Relaxed structures: Co4Pd4PtNi4

In Co4Pd4PtNi4, every Ni atom was replaced by Cu or Ru. Each began in the structure of Co4Pd4PtNi4, and the atoms and the lattice relaxed within its symmetry.

Co4Pd4PtRu4 (I4/m), spin-polarized, relaxed in r2SCAN (VASP) (doubtful):
{"group": "I4/m", "cell": {"a": 9.597, "c": 3.827}, "sites": [["Co", "8h", 0.1643, 0.2309, 0], ["Pd", "8h", 0.0383, 0.8035, 0.5], ["Pt", "2a", 0, 0, 0], ["Ru", "8h", 0.0674, 0.6137, 0]]}

Co4Pd4PtRu4 (I4/m), held on the lattice of Co4Pd4PtNi4, spin-polarized, relaxed in PBEsol (VASP):
{"group": "I4/m", "cell": {"a": 9.33, "c": 3.647}, "sites": [["Co", "8h", 0.1595, 0.2338, 0], ["Pd", "8h", 0.0415, 0.8041, 0.5], ["Pt", "2a", 0, 0, 0], ["Ru", "8h", 0.0763, 0.6142, 0]]}
